Relaxed structures: Cd4ZnSTe4

Biaxial strain was applied to Cd4ZnSTe4 in the (11-20) plane. Positive strain is tensile. Indices refer to the conventional cell of the ordered crystal (R3m). The atoms and the rest of the lattice relaxed, so that the only stress is the imposed one.

Cd4ZnSTe4 (R3m), relaxed in r2SCAN0 (our DFT code):
{"group": "R3m", "cell": {"a": 4.457, "c": 54.854}, "sites": [["Cd", "3a", 0, 0, 0.002], ["Cd", "3a", 0, 0, 0.406], ["Cd", "3a", 0, 0, 0.598], ["Cd", "3a", 0, 0, 0.7976], ["S", "3a", 0, 0, 0.4522], ["Te", "3a", 0, 0, 0.0532], ["Te", "3a", 0, 0, 0.2454], ["Te", "3a", 0, 0, 0.6493], ["Te", "3a", 0, 0, 0.8491], ["Zn", "3a", 0, 0, 0.1971]]}

Cd4ZnSTe4 (R3m), -0.5% biaxial strain in the (11-20) plane, relaxed in HSE06 (our DFT code):
{"group": "Cm", "cell": {"a": 7.725, "b": 4.502, "c": 18.462, "beta": 98.02}, "sites": [["Cd", "2a", 0.0939, 0.5, 0.7822], ["Cd", "2a", 0.2025, 0, 0.6076], ["Cd", "2a", 0.4006, 0, 0.206], ["Cd", "2a", 0.4972, 0.5, 0.9941], ["S", "2a", 0.0484, 0.5, 0.6434], ["Te", "2a", 0.1513, 0, 0.4525], ["Te", "2a", 0.2545, 0.5, 0.2635], ["Te", "2a", 0.3512, 0, 0.0519], ["Te", "2a", 0.4479, 0.5, 0.8401], ["Zn", "2a", 0.3025, 0.5, 0.4087]]}

Cd4ZnSTe4 (R3m), -0.5% biaxial strain in the (11-20) plane, relaxed in PBEsol (our DFT code):
{"group": "Cm", "cell": {"a": 7.637, "b": 4.452, "c": 18.249, "beta": 98.02}, "sites": [["Cd", "2a", 0.0936, 0.5, 0.7816], ["Cd", "2a", 0.2024, 0, 0.6079], ["Cd", "2a", 0.4006, 0, 0.2062], ["Cd", "2a", 0.4972, 0.5, 0.9939], ["S", "2a", 0.0482, 0.5, 0.6425], ["Te", "2a", 0.1513, 0, 0.4523], ["Te", "2a", 0.2548, 0.5, 0.2642], ["Te", "2a", 0.3514, 0, 0.0522], ["Te", "2a", 0.4478, 0.5, 0.84], ["Zn", "2a", 0.3027, 0.5, 0.4092]]}

Cd4ZnSTe4 (R3m), -0.5% biaxial strain in the (11-20) plane, relaxed in r2SCAN (our DFT code):
{"group": "Cm", "cell": {"a": 7.711, "b": 4.495, "c": 18.432, "beta": 98.02}, "sites": [["Cd", "2a", 0.0937, 0.5, 0.7816], ["Cd", "2a", 0.2024, 0, 0.6076], ["Cd", "2a", 0.4005, 0, 0.2063], ["Cd", "2a", 0.4972, 0.5, 0.9939], ["S", "2a", 0.0483, 0.5, 0.6427], ["Te", "2a", 0.1513, 0, 0.4523], ["Te", "2a", 0.2547, 0.5, 0.2643], ["Te", "2a", 0.3514, 0, 0.0523], ["Te", "2a", 0.4479, 0.5, 0.8399], ["Zn", "2a", 0.3027, 0.5, 0.409]]}

Cd4ZnSTe4 (R3m), -0.5% biaxial strain in the (11-20) plane, relaxed in r2SCAN0 (our DFT code):
{"group": "Cm", "cell": {"a": 7.682, "b": 4.477, "c": 18.372, "beta": 98.01}, "sites": [["Cd", "2a", 0.0938, 0.5, 0.782], ["Cd", "2a", 0.2024, 0, 0.6076], ["Cd", "2a", 0.4005, 0, 0.2061], ["Cd", "2a", 0.4972, 0.5, 0.994], ["S", "2a", 0.0484, 0.5, 0.6431], ["Te", "2a", 0.1513, 0, 0.4525], ["Te", "2a", 0.2545, 0.5, 0.2638], ["Te", "2a", 0.3513, 0, 0.0521], ["Te", "2a", 0.4479, 0.5, 0.84], ["Zn", "2a", 0.3026, 0.5, 0.4088]]}

Cd4ZnSTe4 (R3m), -0.5% biaxial strain in the (11-20) plane, relaxed in LDA (CP2K):
{"group": "Cm", "cell": {"a": 7.594, "b": 4.427, "c": 18.14, "beta": 98.02}, "sites": [["Cd", "2a", 0.0937, 0.5, 0.7817], ["Cd", "2a", 0.2024, 0, 0.6077], ["Cd", "2a", 0.4005, 0, 0.2062], ["Cd", "2a", 0.4971, 0.5, 0.9939], ["S", "2a", 0.0482, 0.5, 0.6423], ["Te", "2a", 0.1513, 0, 0.452], ["Te", "2a", 0.2548, 0.5, 0.2645], ["Te", "2a", 0.3513, 0, 0.0522], ["Te", "2a", 0.4479, 0.5, 0.84], ["Zn", "2a", 0.3029, 0.5, 0.4095]]}

Cd4ZnSTe4 (R3m), -1% biaxial strain in the (11-20) plane, relaxed in HSE06 (our DFT code):
{"group": "Cm", "cell": {"a": 7.687, "b": 4.523, "c": 18.37, "beta": 98.02}, "sites": [["Cd", "2a", 0.0938, 0.5, 0.7823], ["Cd", "2a", 0.2025, 0, 0.6078], ["Cd", "2a", 0.3991, 0, 0.2062], ["Cd", "2a", 0.4965, 0.5, 0.9943], ["S", "2a", 0.049, 0.5, 0.643], ["Te", "2a", 0.1517, 0, 0.4523], ["Te", "2a", 0.2544, 0.5, 0.2634], ["Te", "2a", 0.3518, 0, 0.0518], ["Te", "2a", 0.4491, 0.5, 0.8399], ["Zn", "2a", 0.3022, 0.5, 0.4089]]}

Cd4ZnSTe4 (R3m), -1% biaxial strain in the (11-20) plane, relaxed in PBEsol (our DFT code):
{"group": "Cm", "cell": {"a": 7.599, "b": 4.473, "c": 18.157, "beta": 98.02}, "sites": [["Cd", "2a", 0.0933, 0.5, 0.7816], ["Cd", "2a", 0.2023, 0, 0.6082], ["Cd", "2a", 0.3991, 0, 0.2064], ["Cd", "2a", 0.4964, 0.5, 0.994], ["S", "2a", 0.0488, 0.5, 0.6421], ["Te", "2a", 0.1518, 0, 0.4522], ["Te", "2a", 0.2548, 0.5, 0.2641], ["Te", "2a", 0.3521, 0, 0.052], ["Te", "2a", 0.449, 0.5, 0.8397], ["Zn", "2a", 0.3024, 0.5, 0.4095]]}

Cd4ZnSTe4 (R3m), -1% biaxial strain in the (11-20) plane, relaxed in r2SCAN (our DFT code):
{"group": "Cm", "cell": {"a": 7.672, "b": 4.516, "c": 18.339, "beta": 98.02}, "sites": [["Cd", "2a", 0.0937, 0.5, 0.7817], ["Cd", "2a", 0.2024, 0, 0.6079], ["Cd", "2a", 0.3988, 0, 0.2065], ["Cd", "2a", 0.4964, 0.5, 0.9941], ["S", "2a", 0.049, 0.5, 0.6424], ["Te", "2a", 0.1518, 0, 0.4521], ["Te", "2a", 0.2544, 0.5, 0.2642], ["Te", "2a", 0.352, 0, 0.0521], ["Te", "2a", 0.4492, 0.5, 0.8397], ["Zn", "2a", 0.3025, 0.5, 0.4093]]}

Cd4ZnSTe4 (R3m), -1% biaxial strain in the (11-20) plane, relaxed in r2SCAN0 (our DFT code):
{"group": "Cm", "cell": {"a": 7.643, "b": 4.498, "c": 18.28, "beta": 98.01}, "sites": [["Cd", "2a", 0.0938, 0.5, 0.7821], ["Cd", "2a", 0.2024, 0, 0.6079], ["Cd", "2a", 0.3988, 0, 0.2063], ["Cd", "2a", 0.4964, 0.5, 0.9942], ["S", "2a", 0.0491, 0.5, 0.6428], ["Te", "2a", 0.1518, 0, 0.4524], ["Te", "2a", 0.2543, 0.5, 0.2637], ["Te", "2a", 0.3519, 0, 0.0519], ["Te", "2a", 0.4492, 0.5, 0.8398], ["Zn", "2a", 0.3023, 0.5, 0.4091]]}

Cd4ZnSTe4 (R3m), -1% biaxial strain in the (11-20) plane, relaxed in LDA (CP2K):
{"group": "Cm", "cell": {"a": 7.556, "b": 4.448, "c": 18.049, "beta": 98.02}, "sites": [["Cd", "2a", 0.0936, 0.5, 0.7818], ["Cd", "2a", 0.2024, 0, 0.608], ["Cd", "2a", 0.3988, 0, 0.2064], ["Cd", "2a", 0.4963, 0.5, 0.994], ["S", "2a", 0.049, 0.5, 0.6419], ["Te", "2a", 0.1518, 0, 0.4519], ["Te", "2a", 0.2545, 0.5, 0.2644], ["Te", "2a", 0.3519, 0, 0.052], ["Te", "2a", 0.4492, 0.5, 0.8397], ["Zn", "2a", 0.3026, 0.5, 0.4098]]}

Cd4ZnSTe4 (R3m), -1.5% biaxial strain in the (11-20) plane, relaxed in HSE06 (our DFT code):
{"group": "Cm", "cell": {"a": 7.648, "b": 4.544, "c": 18.277, "beta": 98.02}, "sites": [["Cd", "2a", 0.0938, 0.5, 0.7824], ["Cd", "2a", 0.2026, 0, 0.6081], ["Cd", "2a", 0.3974, 0, 0.2064], ["Cd", "2a", 0.4957, 0.5, 0.9944], ["S", "2a", 0.0497, 0.5, 0.6427], ["Te", "2a", 0.152, 0, 0.4522], ["Te", "2a", 0.2541, 0.5, 0.2633], ["Te", "2a", 0.3524, 0, 0.0516], ["Te", "2a", 0.4505, 0.5, 0.8397], ["Zn", "2a", 0.3017, 0.5, 0.4092]]}

Cd4ZnSTe4 (R3m), -1.5% biaxial strain in the (11-20) plane, relaxed in PBEsol (our DFT code):
{"group": "Cm", "cell": {"a": 7.56, "b": 4.495, "c": 18.065, "beta": 98.02}, "sites": [["Cd", "2a", 0.0931, 0.5, 0.7817], ["Cd", "2a", 0.2021, 0, 0.6085], ["Cd", "2a", 0.3975, 0, 0.2066], ["Cd", "2a", 0.4956, 0.5, 0.9942], ["S", "2a", 0.0495, 0.5, 0.6418], ["Te", "2a", 0.1524, 0, 0.4521], ["Te", "2a", 0.2546, 0.5, 0.264], ["Te", "2a", 0.3527, 0, 0.0518], ["Te", "2a", 0.4502, 0.5, 0.8395], ["Zn", "2a", 0.3021, 0.5, 0.4099]]}

Cd4ZnSTe4 (R3m), -1.5% biaxial strain in the (11-20) plane, relaxed in r2SCAN (our DFT code):
{"group": "Cm", "cell": {"a": 7.633, "b": 4.538, "c": 18.247, "beta": 98.02}, "sites": [["Cd", "2a", 0.0937, 0.5, 0.7818], ["Cd", "2a", 0.2023, 0, 0.6082], ["Cd", "2a", 0.3969, 0, 0.2068], ["Cd", "2a", 0.4955, 0.5, 0.9942], ["S", "2a", 0.0497, 0.5, 0.642], ["Te", "2a", 0.1523, 0, 0.452], ["Te", "2a", 0.254, 0.5, 0.2641], ["Te", "2a", 0.3526, 0, 0.0519], ["Te", "2a", 0.4507, 0.5, 0.8394], ["Zn", "2a", 0.3022, 0.5, 0.4096]]}

Cd4ZnSTe4 (R3m), -1.5% biaxial strain in the (11-20) plane, relaxed in r2SCAN0 (our DFT code):
{"group": "Cm", "cell": {"a": 7.604, "b": 4.52, "c": 18.187, "beta": 98.01}, "sites": [["Cd", "2a", 0.0938, 0.5, 0.7822], ["Cd", "2a", 0.2024, 0, 0.6081], ["Cd", "2a", 0.397, 0, 0.2065], ["Cd", "2a", 0.4955, 0.5, 0.9943], ["S", "2a", 0.0498, 0.5, 0.6424], ["Te", "2a", 0.1523, 0, 0.4522], ["Te", "2a", 0.254, 0.5, 0.2636], ["Te", "2a", 0.3525, 0, 0.0517], ["Te", "2a", 0.4507, 0.5, 0.8396], ["Zn", "2a", 0.3019, 0.5, 0.4094]]}

Cd4ZnSTe4 (R3m), -1.5% biaxial strain in the (11-20) plane, relaxed in LDA (CP2K):
{"group": "Cm", "cell": {"a": 7.517, "b": 4.47, "c": 17.958, "beta": 98.02}, "sites": [["Cd", "2a", 0.0935, 0.5, 0.7818], ["Cd", "2a", 0.2024, 0, 0.6083], ["Cd", "2a", 0.397, 0, 0.2067], ["Cd", "2a", 0.4954, 0.5, 0.9942], ["S", "2a", 0.0498, 0.5, 0.6415], ["Te", "2a", 0.1524, 0, 0.4518], ["Te", "2a", 0.2542, 0.5, 0.2643], ["Te", "2a", 0.3525, 0, 0.0518], ["Te", "2a", 0.4506, 0.5, 0.8394], ["Zn", "2a", 0.3022, 0.5, 0.4101]]}

Cd4ZnSTe4 (R3m), -1.5% biaxial strain in the (11-20) plane, other dimensions held, relaxed in HSE06 (our DFT code):
{"group": "Cm", "cell": {"a": 7.648, "b": 4.483, "c": 18.277, "beta": 98.02}, "sites": [["Cd", "2a", 0.0938, 0.5, 0.7819], ["Cd", "2a", 0.2024, 0, 0.6079], ["Cd", "2a", 0.3996, 0, 0.2062], ["Cd", "2a", 0.4967, 0.5, 0.9941], ["S", "2a", 0.0487, 0.5, 0.6426], ["Te", "2a", 0.1516, 0, 0.4525], ["Te", "2a", 0.2545, 0.5, 0.2638], ["Te", "2a", 0.3517, 0, 0.0519], ["Te", "2a", 0.4487, 0.5, 0.8399], ["Zn", "2a", 0.3024, 0.5, 0.4093]]}

Cd4ZnSTe4 (R3m), -1.5% biaxial strain in the (11-20) plane, other dimensions held, relaxed in PBEsol (our DFT code):
{"group": "Cm", "cell": {"a": 7.56, "b": 4.431, "c": 18.065, "beta": 98.02}, "sites": [["Cd", "2a", 0.0936, 0.5, 0.7812], ["Cd", "2a", 0.2025, 0, 0.6083], ["Cd", "2a", 0.3994, 0, 0.2064], ["Cd", "2a", 0.4966, 0.5, 0.9938], ["S", "2a", 0.0486, 0.5, 0.6416], ["Te", "2a", 0.1516, 0, 0.4524], ["Te", "2a", 0.2546, 0.5, 0.2646], ["Te", "2a", 0.3518, 0, 0.0522], ["Te", "2a", 0.4488, 0.5, 0.8397], ["Zn", "2a", 0.3025, 0.5, 0.4099]]}

Cd4ZnSTe4 (R3m), -1.5% biaxial strain in the (11-20) plane, other dimensions held, relaxed in r2SCAN (our DFT code):
{"group": "Cm", "cell": {"a": 7.633, "b": 4.474, "c": 18.247, "beta": 98.02}, "sites": [["Cd", "2a", 0.0936, 0.5, 0.7813], ["Cd", "2a", 0.2024, 0, 0.608], ["Cd", "2a", 0.3993, 0, 0.2065], ["Cd", "2a", 0.4966, 0.5, 0.9939], ["S", "2a", 0.0486, 0.5, 0.6419], ["Te", "2a", 0.1517, 0, 0.4523], ["Te", "2a", 0.2545, 0.5, 0.2646], ["Te", "2a", 0.3518, 0, 0.0523], ["Te", "2a", 0.4488, 0.5, 0.8397], ["Zn", "2a", 0.3027, 0.5, 0.4096]]}

Cd4ZnSTe4 (R3m), -1.5% biaxial strain in the (11-20) plane, other dimensions held, relaxed in r2SCAN0 (our DFT code):
{"group": "Cm", "cell": {"a": 7.604, "b": 4.457, "c": 18.187, "beta": 98.01}, "sites": [["Cd", "2a", 0.0939, 0.5, 0.7817], ["Cd", "2a", 0.2024, 0, 0.6079], ["Cd", "2a", 0.3993, 0, 0.2062], ["Cd", "2a", 0.4966, 0.5, 0.994], ["S", "2a", 0.0488, 0.5, 0.6423], ["Te", "2a", 0.1516, 0, 0.4525], ["Te", "2a", 0.2543, 0.5, 0.2641], ["Te", "2a", 0.3517, 0, 0.0521], ["Te", "2a", 0.4489, 0.5, 0.8398], ["Zn", "2a", 0.3024, 0.5, 0.4094]]}

Cd4ZnSTe4 (R3m), -1.5% biaxial strain in the (11-20) plane, other dimensions held, relaxed in LDA (CP2K):
{"group": "Cm", "cell": {"a": 7.517, "b": 4.406, "c": 17.958, "beta": 98.02}, "sites": [["Cd", "2a", 0.0938, 0.5, 0.7813], ["Cd", "2a", 0.2026, 0, 0.6081], ["Cd", "2a", 0.3992, 0, 0.2064], ["Cd", "2a", 0.4965, 0.5, 0.9938], ["S", "2a", 0.0487, 0.5, 0.6414], ["Te", "2a", 0.1516, 0, 0.4521], ["Te", "2a", 0.2544, 0.5, 0.2649], ["Te", "2a", 0.3517, 0, 0.0522], ["Te", "2a", 0.4489, 0.5, 0.8396], ["Zn", "2a", 0.3026, 0.5, 0.4102]]}
